Relaxed structures: Sc2BiSbTe6

In a sheet of Sc2BiSbTe6, one Te atom in 12 (site 1 of 6) was replaced by P or Br. All runs used one cell of 20 atoms, in which the atoms and the in-plane lattice relaxed.

A sheet of Sc2BiSbTe6, relaxed in r2SCAN (VASP):
20
Lattice="7.3835 4.2619 0 -7.3835 4.2619 0 0 0 20.2938" pbc="T T F"
Te -1.175 2.131 6.566
Te -4.977 4.262 6.591
Te 2.406 4.262 6.591
Te -1.175 6.393 6.566
Sb 1.216 2.131 8.267
Bi -2.453 4.262 8.313
Bi 4.93 4.262 8.313
Sb 1.216 6.393 8.267
Te 3.678 2.131 10.418
Te -7.367 4.262 10.397
Te 0.017 4.262 10.397
Te 3.678 6.393 10.418
Sc -1.227 2.131 12.248
Sc -1.227 6.393 12.248
Sc -4.924 4.262 12.267
Sc 2.459 4.262 12.267
Te 1.227 2.131 13.719
Te -2.456 4.262 13.707
Te 4.927 4.262 13.707
Te 1.227 6.393 13.719

A sheet of Sc2BiSbTe6, relaxed in PBEsol (GPAW):
20
Lattice="7.2587 4.1883 0 -7.2587 4.1883 0 0 0 20.2938" pbc="T T F"
Te -1.147 2.094 6.582
Te -4.9 4.188 6.616
Te 2.359 4.188 6.616
Te -1.147 6.282 6.582
Sb 1.201 2.094 8.313
Bi -2.413 4.188 8.327
Bi 4.846 4.188 8.327
Sb 1.201 6.282 8.313
Te 3.606 2.094 10.424
Te -7.235 4.188 10.402
Te 0.024 4.188 10.402
Te 3.606 6.282 10.424
Sc -1.207 2.094 12.214
Sc -4.842 4.188 12.239
Sc 2.416 4.188 12.239
Sc -1.207 6.282 12.214
Te 1.202 2.094 13.696
Te -2.412 4.188 13.681
Te 4.846 4.188 13.681
Te 1.202 6.282 13.696

P substituting for Te (site 1 of 6) in a sheet of Sc2BiSbTe6, 1 in 12, spin-polarized, relaxed in r2SCAN (VASP):
20
Lattice="7.3697 4.2527 0 -7.3697 4.2527 0 0 0 20.2938" pbc="T T F"
Te -1.174 2.129 6.59
Te -4.964 4.253 6.614
Te 2.404 4.253 6.594
Te -1.174 6.376 6.59
Sb 1.221 2.136 8.291
Bi -2.449 4.253 8.342
Bi 4.915 4.253 8.336
Sb 1.221 6.37 8.291
Te 3.663 2.131 10.443
Te -7.351 4.253 10.414
Te 0.028 4.253 10.419
Te 3.663 6.374 10.443
Sc -1.22 2.118 12.285
Sc -4.926 4.253 12.307
Sc 2.454 4.253 12.313
Sc -1.22 6.388 12.285
P -2.454 4.253 13.095
Te 1.224 2.131 13.782
Te 4.914 4.253 13.768
Te 1.224 6.375 13.782

P substituting for Te (site 1 of 6) in a sheet of Sc2BiSbTe6, 1 in 12, spin-polarized, relaxed in PBEsol (GPAW):
20
Lattice="7.2501 4.1649 0 -7.2501 4.1649 0 0 0 20.2938" pbc="T T F"
Te -1.136 2.084 6.604
Te -4.88 4.165 6.635
Te 2.365 4.165 6.606
Te -1.136 6.246 6.604
Sb 1.222 2.093 8.336
Bi 4.84 4.165 8.347
Sb 1.222 6.237 8.336
Bi -2.399 4.165 8.357
Te -7.227 4.165 10.416
Te 0.035 4.165 10.424
Te 3.59 2.084 10.455
Te 3.59 6.245 10.455
Sc -1.211 2.091 12.248
Sc -1.211 6.239 12.248
Sc -4.845 4.165 12.283
Sc 2.408 4.165 12.289
P -2.428 4.165 13.075
Te 4.831 4.165 13.738
Te 1.184 2.088 13.765
Te 1.184 6.242 13.765

Br substituting for Te (site 1 of 6) in a sheet of Sc2BiSbTe6, 1 in 12, spin-polarized, relaxed in r2SCAN (VASP):
20
Lattice="7.308 4.2749 0 -7.308 4.2749 0 0 0 20.2938" pbc="T T F"
Te -1.191 2.152 6.53
Te -4.889 4.275 6.535
Te 2.383 4.275 6.545
Te -1.191 6.398 6.53
Sb 1.274 2.123 8.11
Sb 1.274 6.426 8.11
Bi 4.942 4.275 8.282
Bi -2.373 4.275 8.374
Te 3.633 2.131 10.46
Te -0.041 4.275 10.516
Te 7.278 4.275 10.529
Te 3.633 6.419 10.46
Sc -1.192 2.073 12.254
Sc -4.95 4.275 12.259
Sc 2.419 4.275 12.29
Sc -1.192 6.477 12.254
Br -2.481 4.275 13.579
Te 1.215 2.132 13.787
Te 4.849 4.275 13.798
Te 1.215 6.418 13.787

Br substituting for Te (site 1 of 6) in a sheet of Sc2BiSbTe6, 1 in 12, spin-polarized, relaxed in PBEsol (GPAW):
20
Lattice="7.184 4.1581 0 -7.184 4.1581 0 0 0 20.2938" pbc="T T F"
Te -1.156 2.087 6.54
Te -1.156 6.229 6.54
Te -4.831 4.158 6.567
Te 2.35 4.158 6.593
Sb 1.194 2.064 8.249
Sb 1.194 6.253 8.249
Bi -2.379 4.158 8.345
Bi 4.815 4.158 8.318
Te 0.009 4.158 10.439
Te 3.566 2.073 10.451
Te -7.159 4.158 10.467
Te 3.566 6.243 10.451
Sc -1.168 2.032 12.211
Sc -4.839 4.158 12.248
Sc -1.168 6.284 12.211
Sc 2.392 4.158 12.26
Br -2.394 4.158 13.548
Te 1.185 2.077 13.77
Te 4.794 4.158 13.76
Te 1.185 6.239 13.77
